Relaxed structures: In4AlP3Sb2

In In4AlP3Sb2, one Sb atom in 6 (next to 3 Al and 1 In) was replaced by Si, Sn or Te. All runs used one cell of 30 atoms, in which the atoms and the lattice relaxed.

In4AlP3Sb2 (Cm), relaxed in PBEsol:
{"group": "Cm", "cell": {"a": 7.418, "b": 4.284, "c": 17.686, "beta": 98.03}, "sites": [["Al", "2a", 0.3026, 0.5, 0.4067], ["In", "2a", 0.0013, 0, 0.0025], ["In", "2a", 0.1043, 0.5, 0.8132], ["In", "2a", 0.1953, 0, 0.5861], ["In", "2a", 0.3971, 0, 0.1932], ["P", "2a", 0.0486, 0, 0.1482], ["P", "2a", 0.1531, 0.5, 0.9578], ["P", "2a", 0.3471, 0.5, 0.5416], ["Sb", "2a", 0.2486, 0, 0.7466], ["Sb", "2a", 0.4518, 0, 0.3541]]}

Si substituting for Sb (next to 3 Al and 1 In) in In4AlP3Sb2 (Cm), 1 in 6, relaxed in PBEsol:
30
Lattice="-0.0055 7.3495 0.0009 6.3621 -3.6795 0.0009 -2.1225 -1.2254 -17.5127" pbc="T T T"
P 4.238 -2.462 -16.799
P 2.109 1.225 -16.799
P -0.001 4.901 -16.791
In 4.244 -2.454 -14.289
In 2.119 1.226 -14.289
In 0.001 4.902 -14.278
Sb -0.005 0.002 -13.026
Sb 4.231 -0.008 -13.03
Sb 2.116 3.668 -13.025
In -0.002 -0.003 -10.189
In 4.239 -0.004 -10.192
In 2.113 3.673 -10.188
P 2.115 -1.23 -9.41
P 4.237 2.442 -9.409
P -0.006 2.451 -9.41
Al 1.985 -1.305 -7.025
Al 4.38 2.367 -7.025
Al 0 2.612 -7.026
Sb 4.242 -2.454 -6.216
Sb 2.119 1.224 -6.216
Si -0.004 4.9 -6.201
In -0.007 4.898 -3.612
In 4.238 -2.456 -3.413
In 2.115 1.221 -3.413
P -0.006 -0.03 -2.64
P 4.256 0.006 -2.64
P 2.088 3.683 -2.64
In 0.003 -0.011 -0.113
In 4.249 0.002 -0.113
In 2.109 3.681 -0.112

Sn substituting for Sb (next to 3 Al and 1 In) in In4AlP3Sb2 (Cm), 1 in 6, relaxed in PBEsol:
30
Lattice="-0.0044 7.398 0.0003 6.4047 -3.7028 0.0003 -2.1345 -1.2323 -17.6351" pbc="T T T"
P 4.271 -2.463 -16.883
P 2.139 1.23 -16.883
P -0.005 4.931 -16.896
In 4.27 -2.465 -14.361
In 2.136 1.23 -14.361
In -0.005 4.931 -14.379
Sb -0.003 -0.008 -13.158
Sb 2.123 3.699 -13.157
Sb 4.271 -0.001 -13.149
In -0.002 -0.012 -10.332
In 4.276 0.002 -10.325
In 2.12 3.702 -10.331
P 2.143 -1.23 -9.554
P -0.004 2.449 -9.554
P 4.251 2.47 -9.554
Al 2.123 -1.241 -7.184
Al 0.005 2.486 -7.184
Al 4.288 2.459 -7.184
Sb 4.27 -2.466 -6.225
Sb 2.136 1.231 -6.225
Sn -0.004 4.932 -6.222
In -0.005 4.931 -3.459
In 4.266 -2.47 -3.387
In 2.13 1.229 -3.387
P -0.005 -0.006 -2.596
P 4.268 -0.003 -2.596
P 2.124 3.696 -2.595
In 0.001 0.008 -0.057
In 4.27 -0.002 -0.057
In 2.139 3.694 -0.056

Te substituting for Sb (next to 3 Al and 1 In) in In4AlP3Sb2 (Cm), 1 in 6, relaxed in PBEsol:
30
Lattice="0.0144 7.4515 -0.0066 6.4604 -3.7133 -0.0066 -2.1313 -1.2305 -17.5232" pbc="T T T"
P 4.336 -2.457 -16.795
P 2.189 1.263 -16.795
P 0.037 4.983 -16.784
In 4.329 -2.463 -14.255
In 2.181 1.259 -14.255
In 0.032 4.98 -14.241
Sb 0.028 0.02 -13.108
Sb 4.336 0.022 -13.114
Sb 2.195 3.744 -13.114
In 0.006 0.016 -10.301
In 4.308 0.006 -10.308
In 2.18 3.727 -10.308
P 2.152 -1.239 -9.538
P 0.016 2.506 -9.537
P 4.342 2.491 -9.543
Al 2.219 -1.2 -7.205
Al 0.021 2.437 -7.202
Al 4.284 2.53 -7.209
Sb 4.328 -2.463 -6.187
Sb 2.18 1.259 -6.187
Te 0.031 4.98 -6.219
In 4.304 -2.478 -3.337
In 2.155 1.245 -3.337
In 0.004 4.965 -3.209
P 0.001 0.013 -2.589
P 4.299 0.001 -2.594
P 2.175 3.725 -2.596
In -0.001 0 -0.007
In 4.304 0.004 -0.012
In 2.163 3.729 -0.014
